Relaxed structures: Cu2O

Biaxial strain was applied to Cu2O in the (001) plane. Positive strain is tensile. The atoms and the rest of the lattice relaxed, so that the only stress is the imposed one.

Cu2O (Pn-3m), relaxed in WC (GPAW):
{"group": "Pn-3m", "origin": 2, "cell": {"a": 4.248}, "sites": [["Cu", "4c", 0, 0, 0.5], ["O", "2a", 0.25, 0.25, 0.25]]}

Cu2O (Pn-3m), relaxed in SCAN (VASP):
{"group": "Pn-3m", "origin": 2, "cell": {"a": 4.242}, "sites": [["Cu", "4c", 0, 0, 0.5], ["O", "2a", 0.25, 0.25, 0.25]]}

Cu2O (Pn-3m), -0.5% biaxial strain in the (001) plane, relaxed in WC (GPAW):
{"group": "P4_2/nnm", "origin": 2, "cell": {"a": 4.227, "c": 4.286}, "sites": [["Cu", "4f", 0, 0, 0], ["O", "2b", 0.25, 0.75, 0.75]]}

Cu2O (Pn-3m), -0.5% biaxial strain in the (001) plane, relaxed in SCAN (VASP):
{"group": "P4_2/nnm", "origin": 2, "cell": {"a": 4.221, "c": 4.287}, "sites": [["Cu", "4f", 0, 0, 0], ["O", "2b", 0.25, 0.75, 0.75]]}

Cu2O (Pn-3m), -1% biaxial strain in the (001) plane, relaxed in PBEsol (VASP):
{"group": "P4_2/nnm", "origin": 2, "cell": {"a": 4.19, "c": 4.307}, "sites": [["Cu", "4f", 0, 0, 0], ["O", "2b", 0.25, 0.75, 0.75]]}

Cu2O (Pn-3m), -1% biaxial strain in the (001) plane, relaxed in WC (GPAW):
{"group": "P4_2/nnm", "origin": 2, "cell": {"a": 4.206, "c": 4.324}, "sites": [["Cu", "4f", 0, 0, 0], ["O", "2b", 0.25, 0.75, 0.75]]}

Cu2O (Pn-3m), -1% biaxial strain in the (001) plane, relaxed in SCAN (VASP):
{"group": "P4_2/nnm", "origin": 2, "cell": {"a": 4.199, "c": 4.33}, "sites": [["Cu", "4f", 0, 0, 0], ["O", "2b", 0.25, 0.75, 0.75]]}

Cu2O (Pn-3m), -1.5% biaxial strain in the (001) plane, relaxed in PBEsol (VASP):
{"group": "P4_2/nnm", "origin": 2, "cell": {"a": 4.169, "c": 4.345}, "sites": [["Cu", "4f", 0, 0, 0], ["O", "2b", 0.25, 0.75, 0.75]]}

Cu2O (Pn-3m), -1.5% biaxial strain in the (001) plane, relaxed in WC (GPAW):
{"group": "P4_2/nnm", "origin": 2, "cell": {"a": 4.184, "c": 4.362}, "sites": [["Cu", "4f", 0, 0, 0], ["O", "2b", 0.25, 0.75, 0.75]]}

Cu2O (Pn-3m), -1.5% biaxial strain in the (001) plane, relaxed in SCAN (VASP):
{"group": "P4_2/nnm", "origin": 2, "cell": {"a": 4.178, "c": 4.381}, "sites": [["Cu", "4f", 0, 0, 0], ["O", "2b", 0.25, 0.75, 0.75]]}

Cu2O (Pn-3m), -1.5% biaxial strain in the (001) plane, other dimensions held, relaxed in PBEsol (VASP):
{"group": "P4_2/nnm", "origin": 2, "cell": {"a": 4.169, "c": 4.232}, "sites": [["Cu", "4f", 0, 0, 0], ["O", "2b", 0.25, 0.75, 0.75]]}

Cu2O (Pn-3m), -1.5% biaxial strain in the (001) plane, other dimensions held, relaxed in WC (GPAW):
{"group": "P4_2/nnm", "origin": 2, "cell": {"a": 4.184, "c": 4.248}, "sites": [["Cu", "4f", 0, 0, 0], ["O", "2b", 0.25, 0.75, 0.75]]}

Cu2O (Pn-3m), -1.5% biaxial strain in the (001) plane, other dimensions held, relaxed in SCAN (VASP):
{"group": "P4_2/nnm", "origin": 2, "cell": {"a": 4.178, "c": 4.242}, "sites": [["Cu", "4f", 0, 0, 0], ["O", "2b", 0.25, 0.75, 0.75]]}
